Relaxed structures: Rb5Ag3

In Rb5Ag3, every Ag atom was replaced by Au or Hg. Each began in the structure of Rb5Ag3, and the atoms and the lattice relaxed within its symmetry.

Rb5Ag3 (P3m1), unstable to distortion according to a learned potential, relaxed in RPBE (SIESTA):
{"group": "P3m1", "cell": {"a": 4.861, "c": 22.302}, "sites": [["Ag", "1a", 0, 0, 0.1048], ["Ag", "1a", 0, 0, 0.6984], ["Ag", "1b", "1/3", "2/3", 0.7165], ["Rb", "1b", "1/3", "2/3", 0.2109], ["Rb", "1b", "1/3", "2/3", 0.568], ["Rb", "1b", "1/3", "2/3", 0.9982], ["Rb", "1c", "2/3", "1/3", 0.3894], ["Rb", "1c", "2/3", "1/3", 0.8138]]}

Rb5Au3 (P3m1), unstable to distortion according to a learned potential, relaxed in RPBE (SIESTA):
{"group": "P3m1", "cell": {"a": 4.857, "c": 21.635}, "sites": [["Au", "1a", 0, 0, 0.1031], ["Au", "1a", 0, 0, 0.7002], ["Au", "1b", "1/3", "2/3", 0.72], ["Rb", "1b", "1/3", "2/3", 0.2053], ["Rb", "1b", "1/3", "2/3", 0.5732], ["Rb", "1b", "1/3", "2/3", 0.9997], ["Rb", "1c", "2/3", "1/3", 0.3889], ["Rb", "1c", "2/3", "1/3", 0.8097]]}

Rb5Hg3 (P3m1), relaxed in RPBE (SIESTA):
{"group": "P3m1", "cell": {"a": 4.951, "c": 21.76}, "sites": [["Hg", "1a", 0, 0, 0.1058], ["Hg", "1a", 0, 0, 0.6835], ["Hg", "1b", "1/3", "2/3", 0.7258], ["Rb", "1b", "1/3", "2/3", 0.2139], ["Rb", "1b", "1/3", "2/3", 0.5663], ["Rb", "1b", "1/3", "2/3", 0.9959], ["Rb", "1c", "2/3", "1/3", 0.3877], ["Rb", "1c", "2/3", "1/3", 0.8212]]}

Rb5Hg3 (P3m1), held on the lattice of Rb5Ag3, relaxed in PBE (GPAW):
{"group": "P3m1", "cell": {"a": 4.867, "c": 23.141}, "sites": [["Hg", "1a", 0, 0, 0.107], ["Hg", "1a", 0, 0, 0.6723], ["Hg", "1b", "1/3", "2/3", 0.7259], ["Rb", "1b", "1/3", "2/3", 0.0015], ["Rb", "1b", "1/3", "2/3", 0.2126], ["Rb", "1b", "1/3", "2/3", 0.5671], ["Rb", "1c", "2/3", "1/3", 0.3881], ["Rb", "1c", "2/3", "1/3", 0.8254]]}

Rb5Hg3 (P3m1), held on the lattice of Rb5Ag3, relaxed in RPBE (SIESTA):
{"group": "P3m1", "cell": {"a": 4.861, "c": 22.3}, "sites": [["Hg", "1a", 0, 0, 0.1065], ["Hg", "1a", 0, 0, 0.6784], ["Hg", "1b", "1/3", "2/3", 0.7254], ["Rb", "1b", "1/3", "2/3", 0.215], ["Rb", "1b", "1/3", "2/3", 0.5659], ["Rb", "1b", "1/3", "2/3", 0.9973], ["Rb", "1c", "2/3", "1/3", 0.3883], ["Rb", "1c", "2/3", "1/3", 0.8232]]}
